Tetragonal In4O3 from first principles

This crystal was modelled from Y4N3 (I4/mmm) by replacing N by O, then replacing Y by In.

How was it computed?
VASP relaxed the cell in r2SCAN, with PBE PAW potentials (O, In_d), a 520 eV cutoff, Gaussian smearing of 0.1 eV. A copy was also relaxed with the machine-learned potential MACE-MPA-0.

Computing times, on virtual CPUs of a shared Intel Xeon server
Method | k-points | One run
r2SCAN (VASP) | 9×9×9 | not given
r2SCAN (GPAW) | 9×9×9 | 5.1 min on 8 CPUs
revTPSS (VASP) | 9×9×9 | not given
OFR2 (VASP) | 9×9×9 | not given
MACE-MPA-0 | n/a | under 1 s on 1 CPU
One run is the wall time to compute the 7-atom cell from scratch, at fixed geometry with those k-points, plus any analysis of its bands, orbitals and charges, which differs between methods.

A machine-learned potential finds that this structure, once disturbed, distorts and gains at least 244 meV per atom. The density of states is a broadened average over interpolated bands, and can be 20% or more from the value at the Fermi level itself.

What does the calculation predict?
Formation energy (eV/atom): r2SCAN gives −0.807, MACE-MPA-0 gives −0.848
Volume per atom (Å³): r2SCAN gives 16.41, MACE-MPA-0 gives 17.30
Density of states at E_F (states/eV per atom): r2SCAN gives 0.28

It has no band gap in r2SCAN, and the states at the Fermi level are mainly In s and O p.

What is known of its stability?
At 0 K, MACE-MPA-0 finds it unstable, with imaginary vibration at the zone centre (down to 248i cm⁻¹).

Where are the atoms?
The crystal is tetragonal (I4/mmm). Its primitive cell in POSCAR format:
In4O3
1.0
2.4763 2.4763 4.6827
2.4763 -2.4763 4.6827
4.9527 0 0
O In
3 4
Direct
0 0 0
0.75 0.75 0.75
0.25 0.25 0.25
0.5 0.5 0
0 0 0.5
0.2685 0.2685 0.7315
0.7315 0.7315 0.2685